Relaxed structures: Hf3Zr2N5

One point defect at a time was put into Hf3Zr2N5: Hf vacancy (site 2 of 2); N interstitial. The perfect cell has 30 atoms. Its lattice was held, and the atoms relaxed.

Hf3Zr2N5 (C2/m), relaxed in r2SCAN:
{"group": "C2/m", "cell": {"a": 5.562, "b": 3.211, "c": 13.329, "beta": 98.0}, "sites": [["Hf", "2d", 0, 0.5, 0.5], ["Hf", "4i", 0.2002, 0.5, 0.1004], ["N", "2a", 0, 0, 0], ["N", "4i", 0.1019, 0.5, 0.8053], ["N", "4i", 0.1985, 0, 0.5959], ["Zr", "4i", 0.0995, 0, 0.2989]]}

A neutral Hf vacancy (site 2 of 2) in Hf3Zr2N5 (C2/m), 30-atom cell, relaxed in r2SCAN:
29
Lattice="0 -5.5623 0 -4.8171 2.7811 0 1.6057 -0.927 -13.1997" pbc="T T T"
Hf -0.001 -5.56 -11.844
Hf -1.608 -2.782 -11.844
N -1.522 -4.585 -10.588
N -3.213 -1.952 -10.588
N -0.085 -1.805 -10.583
Zr 0.07 -3.667 -9.286
Zr -1.682 -0.883 -9.291
Zr -3.212 1.772 -9.286
N -0.002 -5.56 -7.898
N -1.609 -2.781 -7.898
N -3.21 -0.001 -7.844
Hf 0.012 -1.861 -6.634
Hf -3.21 -1.839 -6.611
Hf -1.618 0.919 -6.611
N -3.211 -3.704 -5.347
N -0.004 -3.711 -5.347
N -1.602 -0.929 -5.348
Zr -1.591 -2.771 -3.945
Zr -3.224 0.007 -3.928
Zr -0.001 -0.018 -3.945
N -0.003 -1.853 -2.554
N -1.602 -4.635 -2.541
N -3.21 -1.857 -2.541
Hf 0.004 -3.664 -1.287
Hf -1.563 -0.951 -1.281
Hf -3.247 1.828 -1.287
N 0 -5.462 -0.055
N -1.693 -2.831 -0.055
N -3.123 -0.051 -0.055

A neutral Hf vacancy (site 2 of 2) in Hf3Zr2N5 (C2/m), 30-atom cell, relaxed in PBEsol:
29
Lattice="0 -5.5295 0 -4.7886 2.7647 0 1.5962 -0.9216 -13.1039" pbc="T T T"
Hf -0.001 -5.528 -11.768
Hf -1.597 -2.765 -11.768
N -1.525 -4.566 -10.501
N -3.193 -1.925 -10.501
N -0.071 -1.802 -10.498
Zr 0.059 -3.651 -9.214
Zr -1.658 -0.886 -9.216
Zr -3.193 1.775 -9.214
N -0.001 -5.528 -7.852
N -1.598 -2.765 -7.852
N -3.192 0 -7.808
Hf -3.191 -1.832 -6.563
Hf 0.01 -1.849 -6.577
Hf -1.605 0.915 -6.563
N -3.192 -3.684 -5.292
N -0.002 -3.688 -5.292
N -1.594 -0.923 -5.292
Zr -1.588 -2.759 -3.919
Zr -3.201 0.005 -3.905
Zr -0.001 -0.01 -3.919
N -0.002 -1.842 -2.563
N -1.594 -4.607 -2.538
N -3.192 -1.845 -2.538
Hf 0.003 -3.64 -1.277
Hf -1.554 -0.946 -1.274
Hf -3.231 1.817 -1.277
N 0 -5.443 -0.045
N -1.671 -2.808 -0.045
N -3.117 -0.044 -0.045

A neutral N interstitial in Hf3Zr2N5 (C2/m), 30-atom cell, relaxed in r2SCAN:
31
Lattice="0 -5.5623 0 -4.8171 2.7811 0 1.6057 -0.927 -13.1997" pbc="T T T"
Hf 0 -5.552 -11.923
Hf -1.614 -2.787 -11.923
Hf -3.205 -0.004 -11.921
N -0.001 -1.853 -10.929
N -3.211 -1.854 -10.635
N -1.605 0.926 -10.635
Zr 0.002 -3.705 -9.295
Zr -1.603 -0.928 -9.295
Zr -3.213 1.85 -9.295
N -0.003 -1.853 -8.564
N -0.001 -5.255 -7.761
N -1.872 -2.934 -7.761
N -2.947 -0.153 -7.762
Hf 0 -1.854 -6.555
Hf -3.211 -1.854 -6.543
Hf -1.606 0.926 -6.543
N 0 -3.671 -5.284
N -1.572 -0.947 -5.286
N -3.243 1.836 -5.284
Zr 0 -5.55 -3.899
Zr -1.616 -2.788 -3.899
Zr -3.202 -0.006 -3.901
N -3.213 -1.854 -2.552
N 0.001 -1.855 -2.58
N -1.607 0.928 -2.552
Hf 0.001 -3.706 -1.359
Hf -3.213 1.852 -1.359
Hf -1.604 -0.928 -1.344
N 0.005 -5.557 -0.045
N -1.608 -2.788 -0.045
N -3.213 0.001 -0.044

A neutral N interstitial in Hf3Zr2N5 (C2/m), 30-atom cell, relaxed in PBEsol:
31
Lattice="0 -5.5295 0 -4.7886 2.7647 0 1.5962 -0.9216 -13.1039" pbc="T T T"
Hf 0 -5.52 -11.846
Hf -1.605 -2.769 -11.846
Hf -3.187 -0.003 -11.843
N -0.002 -1.842 -10.827
N -3.192 -1.843 -10.547
N -1.596 0.921 -10.547
Zr -3.183 -3.683 -9.215
Zr 0.001 -3.696 -9.215
Zr -1.604 -0.917 -9.215
N -0.002 -1.842 -8.519
N -0.001 -5.256 -7.715
N -1.833 -2.901 -7.715
N -2.957 -0.136 -7.717
Hf -3.191 -1.843 -6.489
Hf 0 -1.843 -6.509
Hf -1.596 0.921 -6.489
N 0 -3.658 -5.232
N -1.569 -0.937 -5.235
N -3.217 1.828 -5.232
Zr 0 -5.521 -3.878
Zr -1.604 -2.769 -3.878
Zr -3.185 -0.004 -3.88
N -1.598 -4.606 -2.554
N -3.195 -1.843 -2.554
N 0.002 -1.844 -2.576
Hf 0.001 -3.683 -1.342
Hf -1.593 -0.923 -1.331
Hf -3.195 1.841 -1.342
N 0.002 -5.526 -0.042
N -1.598 -2.768 -0.042
N -3.191 -0.001 -0.042
